Relaxed structures: Mg2CdZnO4

One point defect at a time was put into Mg2CdZnO4: Mg vacancy (site 2 of 2); Cd vacancy; Mg-on-Cd antisite. The perfect cell has 32 atoms. Its lattice was held, and the atoms relaxed.

A neutral Mg vacancy (site 2 of 2) in Mg2CdZnO4 (P3m1), 32-atom cell, spin-polarized, relaxed in PBEsol:
{"group": "P3m1", "cell": {"a": 6.646, "c": 10.751}, "sites": [["Cd", "1a", 0, 0, 0.7602], ["Cd", "3d", 0.0042, 0.5021, 0.7547], ["Mg", "1b", "1/3", "2/3", 0.0101], ["Mg", "3d", 0.3259, 0.1629, 0.4892], ["Mg", "3d", 0.3339, 0.167, 0.0121], ["O", "1a", 0, 0, 0.4341], ["O", "1a", 0, 0, 0.9617], ["O", "1b", "1/3", "2/3", 0.1944], ["O", "1b", "1/3", "2/3", 0.67], ["O", "3d", 0.3318, 0.1659, 0.1945], ["O", "3d", 0.3318, 0.1659, 0.6711], ["O", "3d", 0.5003, 0.0005, 0.9601], ["O", "3d", 0.5219, 0.0438, 0.4259], ["Zn", "1a", 0, 0, 0.2509], ["Zn", "3d", 0.0026, 0.5013, 0.2514]]}

A neutral Cd vacancy in Mg2CdZnO4 (P3m1), 32-atom cell, spin-polarized, relaxed in PBEsol:
{"group": "P3m1", "cell": {"a": 6.646, "c": 10.751}, "sites": [["Cd", "3d", 0.5022, 0.0044, 0.7525], ["Mg", "1b", "1/3", "2/3", 0.0092], ["Mg", "1b", "1/3", "2/3", 0.4872], ["Mg", "3d", 0.3299, 0.1649, 0.4798], ["Mg", "3d", 0.3372, 0.1686, 0.0135], ["O", "1a", 0, 0, 0.007], ["O", "1a", 0, 0, 0.4199], ["O", "1b", "1/3", "2/3", 0.1944], ["O", "1b", "1/3", "2/3", 0.6705], ["O", "3d", 0.0027, 0.5014, 0.4349], ["O", "3d", 0.3341, 0.167, 0.6648], ["O", "3d", 0.3442, 0.1721, 0.1998], ["O", "3d", 0.5004, 0.0007, 0.9577], ["Zn", "1a", 0, 0, 0.2308], ["Zn", "3d", 0.0031, 0.5015, 0.2531]]}

A neutral Mg-on-Cd antisite in Mg2CdZnO4 (P3m1), 32-atom cell, relaxed in PBEsol:
{"group": "P3m1", "cell": {"a": 6.646, "c": 10.751}, "sites": [["Cd", "3d", 0.5004, 0.0007, 0.7541], ["Mg", "1a", 0, 0, 0.7486], ["Mg", "1b", "1/3", "2/3", 0.014], ["Mg", "1b", "1/3", "2/3", 0.4826], ["Mg", "3d", 0.3293, 0.1647, 0.0076], ["Mg", "3d", 0.3315, 0.1658, 0.4903], ["O", "1a", 0, 0, 0.4352], ["O", "1a", 0, 0, 0.9399], ["O", "1b", "1/3", "2/3", 0.1994], ["O", "1b", "1/3", "2/3", 0.6653], ["O", "3d", 0.0012, 0.5006, 0.9597], ["O", "3d", 0.3108, 0.1554, 0.6756], ["O", "3d", 0.3313, 0.1657, 0.1934], ["O", "3d", 0.5017, 0.0033, 0.4357], ["Zn", "1a", 0, 0, 0.2529], ["Zn", "3d", 0.5016, 0.0033, 0.2518]]}
